Hf5NbN6 (R32)

The starting structure is that of HfN (P6_3/mmc), with 1/6 of the Hf replaced by Nb in one ordered arrangement.

How was it computed?
Structure relaxed by r2SCAN in our DFT code. Relaxed separately: PBEsol (our DFT code), the machine-learned potential PET-MAD-S 1.6 and the hybrid HSE06 (our DFT code).

Computing times, on virtual CPUs of a shared AMD EPYC server
Method | k-points | One run
r2SCAN (our DFT code) | 7×7×7 | 2 min on 1 CPU
r2SCAN (VASP) | 7×7×7 | not given
PBEsol (our DFT code) | 7×7×7 | 83 s on 1 CPU
r2SCAN-L (VASP) | 7×7×7 | not given
r2SCAN+SOC (our DFT code) | 7×7×7 | 78 s on 4 CPUs
HSE06 (our DFT code) | 7×7×7 | 2.1 min on 8 CPUs
PET-MAD-S 1.6 | n/a | under 1 s on 1 CPU
One run is the wall time to compute the 12-atom cell from scratch, at fixed geometry with those k-points, plus any analysis of its bands, orbitals and charges, which differs between methods.

HSE06 tends to make a metal's bands too wide and its moments too large, so a GGA is often nearer to measurement. The density of states is a broadened average over interpolated bands, and can be 20% or more from the value at the Fermi level itself.

Where are the atoms?
The crystal is trigonal (R32). Its primitive cell in fractional coordinates:
a, b, c = 6.271, 6.271, 6.271 Å; α, β, γ = 50.99°, 50.99°, 51°
N 0.9165 0.2497 0.5843
N 0.0835 0.4157 0.7503
N 0.2497 0.5843 0.9165
N 0.4157 0.7503 0.0835
N 0.5843 0.9165 0.2497
N 0.7503 0.0835 0.4157
Nb 0 0 0
Hf 0.5 0.1648 0.8352
Hf 0.3338 0.3338 0.3338
Hf 0.8352 0.5 0.1648
Hf 0.6662 0.6662 0.6662
Hf 0.1648 0.8352 0.5

What does the calculation predict?
Method | Formation energy (eV/atom) | Bulk modulus (GPa) | Density of states within 0.4 eV of E_F (states/eV per atom) | Shear modulus (GPa)
r2SCAN | −1.761 | n/a | 0.28 | n/a
PBEsol | −1.752 | 287 | 0.28 | 171
PET-MAD-S 1.6 | −1.828 | 221 | n/a | 181
HSE06 | −1.652 | 289 | 0.22 | 179

What is known of its stability?
At 0 K, PBEsol finds no imaginary vibration at the zone centre.